Ba2NiWS6 (Fm-3m)

This crystal was built from Ba2NiWO6 (Fm-3m) by replacing O by S.

VASP relaxed the cell in PBEsol, with PBE PAW potentials (S, Ni, Ba_sv_GW, W_sv), a 520 eV cutoff, Gaussian smearing of 0.1 eV. That geometry also served for r2SCAN (VASP).

Computing times, on virtual CPUs of a shared server
Method | k-points | One run
PBEsol (VASP) | 7×7×7 | 2.2 min on 2 CPUs
r2SCAN (VASP) | 7×7×7 | 13 min on 2 CPUs
One run is the wall time to compute the 10-atom cell from scratch, at fixed geometry with those k-points, plus any analysis of its bands, orbitals and charges, which differs between methods.

A machine-learned potential finds that this structure, once disturbed, distorts and gains at least 90 meV per atom. The density of states is a broadened average over interpolated bands, and can be 20% or more from the value at the Fermi level itself. The properties listed below are for a state with no moment on Ni. The formation energy's elemental references include the S8 molecule.

Method | Formation energy (eV/atom) | Volume per atom (Å³) | Density of states at E_F (states/eV per atom)
PBEsol | −1.039 | 20.62 | 0.40
r2SCAN | n/a | n/a | 0.32

It has no band gap in PBEsol, and the states at the Fermi level are mainly Ni d and S p.

data_Ba2NiWS6
_symmetry_space_group_name_H-M 'Fm-3m'
_symmetry_Int_Tables_number 225
_cell_length_a 9.378
_cell_length_b 9.378
_cell_length_c 9.378
_cell_angle_alpha 90
_cell_angle_beta 90
_cell_angle_gamma 90
loop_
_atom_site_label
_atom_site_fract_x
_atom_site_fract_y
_atom_site_fract_z
S1 0 0 0.2526
Ni1 0 0 0.5
Ba1 0.25 0.25 0.25
W1 0 0 0